Trigonal NbTaSTe3 from first principles

This crystal was built from MoReSTe3 (P3m1; itself made from MoTe2 by substitution) by replacing Mo by Nb, then replacing Re by Ta.

How was it computed?
We optimised the atoms and lattice with plane-wave r2SCAN+rVV10 in VASP, keeping the symmetry. We then ran LDA (GPAW) on the result. For comparison we relaxed it with rev-vdW-DF2 (VASP).

Computing times, on virtual CPUs of a shared Intel Xeon server
Method | k-points | One run
r2SCAN+rVV10 (VASP) | 12×12×3 | not given
rev-vdW-DF2 (VASP) | 12×12×3 | not given
LDA (GPAW) | 12×12×3 | 1.8 min on 2 CPUs
LAK (VASP) | 12×12×3 | not given
One run is the wall time to compute the 6-atom cell from scratch, at fixed geometry with those k-points, plus any analysis of its bands, orbitals and charges, which differs between methods.

The formation energy's elemental references include the S8 molecule. The density of states is a broadened average over interpolated bands, and can be 20% or more from the value at the Fermi level itself.

Where are the atoms?
data_NbTaSTe3
_symmetry_space_group_name_H-M 'P3m1'
_symmetry_Int_Tables_number 156
_cell_length_a 3.59
_cell_length_b 3.59
_cell_length_c 13.689
_cell_angle_alpha 90
_cell_angle_beta 90
_cell_angle_gamma 120
loop_
_atom_site_label
_atom_site_fract_x
_atom_site_fract_y
_atom_site_fract_z
S1 0.6667 0.3333 0.3709
Nb1 0.6667 0.3333 0.743
Te1 0.3333 0.6667 0.6067
Te2 0.6667 0.3333 0.1306
Te3 0.3333 0.6667 0.8788
Ta1 0.3333 0.6667 0.2699

What does the calculation predict?
Formation energy (eV/atom): r2SCAN+rVV10 gives −0.638, rev-vdW-DF2 gives −0.563
Volume per atom (Å³): r2SCAN+rVV10 gives 25.47, rev-vdW-DF2 gives 24.94
Density of states at E_F (states/eV per atom): r2SCAN+rVV10 gives 0.97, rev-vdW-DF2 gives 1.11, LDA gives 1.08

It has no band gap in r2SCAN+rVV10, and the states at the Fermi level are mainly Nb d and Ta d.